Orthorhombic Y2ScSb3 from first principles

Y2ScSb3 was derived from YSb (Fm-3m) by replacing 33.3% of the Y by Sc in an ordered pattern.

How was it computed?
The geometry is from PBE (VASP, 450 eV cutoff) under symmetry constraints. Values from the machine-learned potential MACE-MPA-0 follow a separate relaxation.

Computing times, on virtual CPUs of a shared server
Method | k-points | One run
PBE (VASP) | 9×9×9 | 4.2 min on 2 CPUs
r2SCAN (VASP) | 9×9×9 | 5.4 min on 4 CPUs
MACE-MPA-0 | n/a | under 1 s on 1 CPU
One run is the wall time to compute the 6-atom cell from scratch, at fixed geometry with those k-points, plus any analysis of its bands, orbitals and charges, which differs between methods.

The plasma energy is the unscreened one, from the bands' slopes on the Fermi surface, which was sampled on a fine grid of its own, and not on the k-mesh. It is not the plasmon's energy, which is shifted by transitions between bands. Among metals that have been measured, Drude fits to optical data mostly come within 10% of such values for simple and noble metals. They are up to about 40% lower for transition metals and their compounds, and lower still for strongly correlated ones. The mean over directions is a root mean square. The product ρλ of resistivity and mean free path follows from the Fermi surface alone, which was sampled on a fine grid of its own, and not on the k-mesh. It assumes one mean free path λ for all electrons, and gives neither ρ nor λ by itself. The smaller it is, the less resistivity a thin film's or wire's surfaces add. As a guide to real films it is rough: among metals that have been measured, fits to resistivity against thickness match it for some, and are larger for most, at times tenfold. The mean over directions is a harmonic one.

Where are the atoms?
{"space_group": "Immm (No. 71)", "abc_angstrom": [4.315, 6.123, 12.924], "angles": [90, 90, 90], "sites": [["Sc", "2d", 0, 0.5, 0], ["Y", "4j", 0.5, 0, 0.1691], ["Sb", "2a", 0, 0, 0], ["Sb", "4i", 0, 0, 0.3415]]}

What is known of its stability?
At 0 K, MACE-MPA-0 finds no imaginary vibration in a supercell of 24 atoms. Its PBE energy of mixing from YSb and ScSb in the Fm-3m structure is +16 meV/atom.

What does the calculation predict?
Method | Formation energy (eV/atom) | Volume per atom (Å³) | Drude plasma energy (mean over directions), in eV | Resistivity times mean free path, ρλ (mean over directions), in 10⁻¹⁶ Ω m²
PBE | −1.077 | 28.45 | 2.59 | 51.0
MACE-MPA-0 | −1.075 | 28.55 | n/a | n/a

It has no band gap in PBE, and the states at the Fermi level are mainly Y d, Sb p and Sc d.